Relaxed structures: Ta4W3Mo

In Ta4W3Mo, one Ta atom in 16 (next to 4 Mo and 4 W) was replaced by Nb, Hf or Pb. All runs used one cell of 32 atoms, in which the atoms and the lattice relaxed.

Ta4W3Mo (Pmmm), relaxed in r2SCAN+SOC:
{"group": "Pmmm", "cell": {"a": 3.225, "b": 4.576, "c": 9.083}, "sites": [["Mo", "1h", 0.5, 0.5, 0.5], ["Ta", "1a", 0, 0, 0], ["Ta", "1c", 0, 0, 0.5], ["Ta", "2r", 0, 0.5, 0.2512], ["W", "1f", 0.5, 0.5, 0], ["W", "2s", 0.5, 0, 0.2492]]}

Ta4W3Mo (Pmmm), relaxed in HSE06:
{"group": "Pmmm", "cell": {"a": 3.221, "b": 4.599, "c": 9.017}, "sites": [["Mo", "1h", 0.5, 0.5, 0.5], ["Ta", "1a", 0, 0, 0], ["Ta", "1c", 0, 0, 0.5], ["Ta", "2r", 0, 0.5, 0.2517], ["W", "1f", 0.5, 0.5, 0], ["W", "2s", 0.5, 0, 0.2492]]}

Nb substituting for Ta (next to 4 Mo and 4 W) in Ta4W3Mo (Pmmm), 1 in 16, relaxed in r2SCAN:
{"group": "Fmmm", "cell": {"a": 9.149, "b": 12.898, "c": 18.178}, "sites": [["Mo", "16o", 0.2497, 0.1249, 0.5], ["Nb", "4b", 0, 0, 0.5], ["Ta", "4a", 0, 0, 0], ["Ta", "8c", 0, 0.25, 0.25], ["Ta", "8h", 0, 0.2494, 0], ["Ta", "8i", 0, 0, 0.2501], ["Ta", "16j", 0.25, 0.25, 0.1244], ["Ta", "16n", 0.2495, 0, 0.1247], ["W", "16k", 0.25, 0.1251, 0.25], ["W", "16m", 0, 0.1249, 0.3748], ["W", "16m", 0, 0.125, 0.1253]]}

Nb substituting for Ta (next to 4 Mo and 4 W) in Ta4W3Mo (Pmmm), 1 in 16, relaxed in PBEsol:
{"group": "Fmmm", "cell": {"a": 9.07, "b": 12.827, "c": 18.113}, "sites": [["Mo", "16o", 0.2497, 0.1249, 0.5], ["Nb", "4b", 0, 0, 0.5], ["Ta", "4a", 0, 0, 0], ["Ta", "8c", 0, 0.25, 0.25], ["Ta", "8h", 0, 0.2495, 0], ["Ta", "8i", 0, 0, 0.2501], ["Ta", "16j", 0.25, 0.25, 0.1244], ["Ta", "16n", 0.2496, 0, 0.1246], ["W", "16k", 0.25, 0.1251, 0.25], ["W", "16m", 0, 0.1249, 0.3749], ["W", "16m", 0, 0.125, 0.1252]]}

Nb substituting for Ta (next to 4 Mo and 4 W) in Ta4W3Mo (Pmmm), 1 in 16, relaxed in HSE06:
{"group": "Fmmm", "cell": {"a": 9.198, "b": 12.885, "c": 18.031}, "sites": [["Mo", "16o", 0.2497, 0.1248, 0.5], ["Nb", "4b", 0, 0, 0.5], ["Ta", "4a", 0, 0, 0], ["Ta", "8c", 0, 0.25, 0.25], ["Ta", "8h", 0, 0.2495, 0], ["Ta", "8i", 0, 0, 0.2502], ["Ta", "16j", 0.25, 0.25, 0.1241], ["Ta", "16n", 0.2495, 0, 0.1244], ["W", "16k", 0.25, 0.1251, 0.25], ["W", "16m", 0, 0.1248, 0.3749], ["W", "16m", 0, 0.1251, 0.1254]]}

Hf substituting for Ta (next to 4 Mo and 4 W) in Ta4W3Mo (Pmmm), 1 in 16, relaxed in r2SCAN:
{"group": "Fmmm", "cell": {"a": 9.137, "b": 12.936, "c": 18.241}, "sites": [["Hf", "4b", 0, 0, 0.5], ["Mo", "16o", 0.2473, 0.1261, 0], ["Ta", "4a", 0, 0, 0], ["Ta", "8c", 0, 0.25, 0.25], ["Ta", "8h", 0, 0.2498, 0], ["Ta", "8i", 0, 0, 0.2497], ["Ta", "16j", 0.25, 0.25, 0.1246], ["Ta", "16n", 0.2496, 0, 0.3754], ["W", "16k", 0.25, 0.1249, 0.25], ["W", "16m", 0, 0.1247, 0.1256], ["W", "16m", 0, 0.1265, 0.373]]}

Hf substituting for Ta (next to 4 Mo and 4 W) in Ta4W3Mo (Pmmm), 1 in 16, relaxed in PBEsol:
{"group": "Fmmm", "cell": {"a": 9.069, "b": 12.853, "c": 18.166}, "sites": [["Hf", "4b", 0, 0, 0.5], ["Mo", "16o", 0.2475, 0.126, 0], ["Ta", "4a", 0, 0, 0], ["Ta", "8c", 0, 0.25, 0.25], ["Ta", "8h", 0, 0.2497, 0], ["Ta", "8i", 0, 0, 0.2498], ["Ta", "16j", 0.25, 0.25, 0.1245], ["Ta", "16n", 0.2498, 0, 0.3754], ["W", "16k", 0.25, 0.1249, 0.25], ["W", "16m", 0, 0.1247, 0.1254], ["W", "16m", 0, 0.1263, 0.3734]]}

Hf substituting for Ta (next to 4 Mo and 4 W) in Ta4W3Mo (Pmmm), 1 in 16, relaxed in HSE06:
{"group": "Fmmm", "cell": {"a": 9.167, "b": 12.908, "c": 18.162}, "sites": [["Hf", "4b", 0, 0, 0.5], ["Mo", "16o", 0.2472, 0.1261, 0], ["Ta", "4a", 0, 0, 0], ["Ta", "8c", 0, 0.25, 0.25], ["Ta", "8h", 0, 0.2498, 0], ["Ta", "8i", 0, 0, 0.2495], ["Ta", "16j", 0.25, 0.25, 0.1242], ["Ta", "16n", 0.2494, 0, 0.3759], ["W", "16k", 0.25, 0.1249, 0.25], ["W", "16m", 0, 0.1247, 0.1256], ["W", "16m", 0, 0.1266, 0.3727]]}

Pb substituting for Ta (next to 4 Mo and 4 W) in Ta4W3Mo (Pmmm), 1 in 16, relaxed in r2SCAN:
{"group": "Fmmm", "cell": {"a": 9.162, "b": 12.908, "c": 18.302}, "sites": [["Mo", "16o", 0.2455, 0.1272, 0], ["Pb", "4b", 0, 0, 0.5], ["Ta", "4a", 0, 0, 0], ["Ta", "8c", 0, 0.25, 0.25], ["Ta", "8h", 0, 0.2471, 0.5], ["Ta", "8i", 0, 0, 0.2492], ["Ta", "16j", 0.25, 0.25, 0.1248], ["Ta", "16n", 0.2497, 0, 0.3754], ["W", "16k", 0.25, 0.1248, 0.25], ["W", "16m", 0, 0.1252, 0.1248], ["W", "16m", 0, 0.1267, 0.3719]]}

Pb substituting for Ta (next to 4 Mo and 4 W) in Ta4W3Mo (Pmmm), 1 in 16, relaxed in PBEsol:
{"group": "Fmmm", "cell": {"a": 9.111, "b": 12.838, "c": 18.189}, "sites": [["Mo", "16o", 0.2449, 0.1274, 0], ["Pb", "4b", 0, 0, 0.5], ["Ta", "4a", 0, 0, 0], ["Ta", "8c", 0, 0.25, 0.25], ["Ta", "8h", 0, 0.2473, 0.5], ["Ta", "8i", 0, 0, 0.2492], ["Ta", "16j", 0.25, 0.25, 0.1247], ["Ta", "16n", 0.2499, 0, 0.3755], ["W", "16k", 0.25, 0.1248, 0.25], ["W", "16m", 0, 0.1252, 0.1249], ["W", "16m", 0, 0.1268, 0.3719]]}

Pb substituting for Ta (next to 4 Mo and 4 W) in Ta4W3Mo (Pmmm), 1 in 16, relaxed in r2SCAN+SOC:
{"group": "Fmmm", "cell": {"a": 9.166, "b": 12.904, "c": 18.291}, "sites": [["Mo", "16o", 0.2456, 0.1272, 0], ["Pb", "4b", 0, 0, 0.5], ["Ta", "4a", 0, 0, 0], ["Ta", "8c", 0, 0.25, 0.25], ["Ta", "8h", 0, 0.2472, 0.5], ["Ta", "8i", 0, 0, 0.2492], ["Ta", "16j", 0.25, 0.25, 0.1247], ["Ta", "16n", 0.2498, 0, 0.3754], ["W", "16k", 0.25, 0.1248, 0.25], ["W", "16m", 0, 0.1252, 0.1249], ["W", "16m", 0, 0.1267, 0.3719]]}

Pb substituting for Ta (next to 4 Mo and 4 W) in Ta4W3Mo (Pmmm), 1 in 16, relaxed in HSE06:
{"group": "Fmmm", "cell": {"a": 9.15, "b": 12.892, "c": 18.267}, "sites": [["Mo", "16o", 0.2465, 0.1269, 0], ["Pb", "4b", 0, 0, 0.5], ["Ta", "4a", 0, 0, 0], ["Ta", "8c", 0, 0.25, 0.25], ["Ta", "8h", 0, 0.2466, 0.5], ["Ta", "8i", 0, 0, 0.2491], ["Ta", "16j", 0.25, 0.25, 0.1244], ["Ta", "16n", 0.2493, 0, 0.3758], ["W", "16k", 0.25, 0.1248, 0.25], ["W", "16m", 0, 0.1253, 0.1247], ["W", "16m", 0, 0.1265, 0.3721]]}
